Relaxed structures: CaMnFeAs2

Films of CaMnFeAs2 with (100) faces were cut to different thicknesses. Each has the bulk's composition, and bare surfaces. The in-plane lattice was held at the bulk's, and all atoms relaxed.

The (100) surface of CaMnFeAs2 (I-4m2), 3.8 Å film, spin-polarized, relaxed in PBEsol (VASP) (doubtful):
10
Lattice="11.5803 0 0 0 3.7945 0 0 0 14.8974" pbc="T T F"
As 7.726 1.897 5.439
Mn 8.963 0 6.148
As 3.632 1.897 6.371
Ca 5.861 0 6.804
Fe 2.768 0 7.28
Fe 8.558 1.897 7.617
Ca 0.071 1.897 8.093
As 9.423 0 8.526
Mn 3.173 1.897 8.749
As 1.936 0 9.458

The (100) surface of CaMnFeAs2 (I-4m2), 5.7 Å film, spin-polarized, relaxed in PBEsol (VASP):
15
Lattice="11.5803 0 0 0 3.7945 0 0 0 16.7949" pbc="T T F"
As 4.427 1.897 6.328
As 7.073 1.897 6.342
Ca 0.078 1.897 6.651
Fe 3.234 0 6.822
Mn 8.341 0 6.813
As 1.544 0 8.397
Ca 5.749 0 8.397
As 10.096 0 8.397
Mn 3.075 1.897 8.397
Fe 8.501 1.897 8.397
Fe 3.234 0 9.973
Mn 8.341 0 9.982
Ca 0.078 1.897 10.143
As 4.427 1.897 10.467
As 7.073 1.897 10.453
